Crystal record: AgCuIn2Bi4 (P3m1)

AgCuIn2Bi4 was built from AuCuIn2Sn4 (P3m1; itself made from AuSn by substitution) by replacing Sn by Bi, then replacing Au by Ag.

The geometry is from r2SCAN (VASP, 500 eV cutoff) under symmetry constraints. Values from PBEsol (VASP) and the machine-learned potential PET-OMat-S follow a separate relaxation.

Computing times, on virtual CPUs of a shared Intel Xeon server
Method | k-points | One run
r2SCAN (VASP) | 9×9×3 | not given
r2SCAN (GPAW) | 9×9×3 | 3 min on 8 CPUs
PBEsol (VASP) | 9×9×3 | not given
MS-B86bl (VASP) | 9×9×3 | not given
PET-OMat-S | n/a | under 1 s on 1 CPU
One run is the wall time to compute the 8-atom cell from scratch, at fixed geometry with those k-points, plus any analysis of its bands, orbitals and charges, which differs between methods.

The density of states is a broadened average over interpolated bands, and can be 20% or more from the value at the Fermi level itself.

The crystal is trigonal (P3m1). Its primitive cell in JSON:
{"lattice_angstrom": [[-2.2581, 3.9111, 0.0], [-2.2581, -3.9111, 0.0], [0.0, 0.0, 12.4477]], "species": ["Cu", "In", "In", "Bi", "Bi", "Bi", "Bi", "Ag"], "fractional": [[0.0, 0.0, 0.7565], [0.0, 0.0, 0.2356], [0.0, 0.0, 0.5186], [0.6667, 0.3333, 0.3853], [0.3333, 0.6667, 0.0882], [0.6667, 0.3333, 0.8611], [0.3333, 0.6667, 0.6744], [0.0, 0.0, 0.9804]]}

At 0 K, PET-OMat-S finds no imaginary vibration in a supercell of 32 atoms. In r2SCAN it is unstable against its elements.

Formation energy (eV/atom): r2SCAN gives 0.097, PBEsol gives 0.082, PET-OMat-S gives 0.109
Volume per atom (Å³): r2SCAN gives 27.48, PBEsol gives 26.71, PET-OMat-S gives 28.52
Bulk modulus (GPa): PET-OMat-S gives 44
Density of states at E_F (states/eV per atom): r2SCAN gives 0.50, PBEsol gives 0.51

It has no band gap in r2SCAN.